Monoclinic Au2CuIn2 from first principles

The starting structure is that of In (I4/mmm), with 2/5 of the In replaced by Au and 1/5 of the In replaced by Cu in one ordered arrangement.

PBEsol: plane-wave DFT (VASP), gave the structure
PET-OMat-S: machine-learned potential, relaxed for itself
r2SCAN: meta-GGA DFT (GPAW), relaxed for itself

Computing times, on virtual CPUs of a shared Intel Xeon server
Method | k-points | One run
PBEsol (VASP) | 11×11×4 | not given
MN15-L (VASP) | 11×11×4 | not given
r2SCAN (GPAW) | 11×11×4 | 3.5 min on 8 CPUs
PET-OMat-S | n/a | under 1 s on 1 CPU
One run is the wall time to compute the 5-atom cell from scratch, at fixed geometry with those k-points, plus any analysis of its bands, orbitals and charges, which differs between methods.

A machine-learned potential finds that this structure, once disturbed, distorts and gains at least 59 meV per atom. The density of states is a broadened average over interpolated bands, and can be 20% or more from the value at the Fermi level itself.

data_Au2CuIn2
_symmetry_space_group_name_H-M 'C2/m'
_symmetry_Int_Tables_number 12
_cell_length_a 4.515
_cell_length_b 4.413
_cell_length_c 9.17
_cell_angle_alpha 90
_cell_angle_beta 98.7
_cell_angle_gamma 90
loop_
_atom_site_label
_atom_site_fract_x
_atom_site_fract_y
_atom_site_fract_z
Cu1 0 0 0.5
In1 0.3895 0 0.3084
Au1 0.7871 0 0.1009

Formation energy (eV/atom): PBEsol gives 0.016, PET-OMat-S gives 0.004, r2SCAN gives −0.010
Volume per atom (Å³): PBEsol gives 18.06, PET-OMat-S gives 19.50, r2SCAN gives 18.71
Bulk modulus (GPa): PET-OMat-S gives 63
Density of states at E_F (states/eV per atom): PBEsol gives 0.30, r2SCAN gives 0.30

It has no band gap in PBEsol. r2SCAN in the program VASP has no result, as its relaxation didn't settle in 14 steps.

At 0 K, PET-OMat-S finds it unstable, with imaginary vibration in a supercell of 80 atoms (down to 54i cm⁻¹).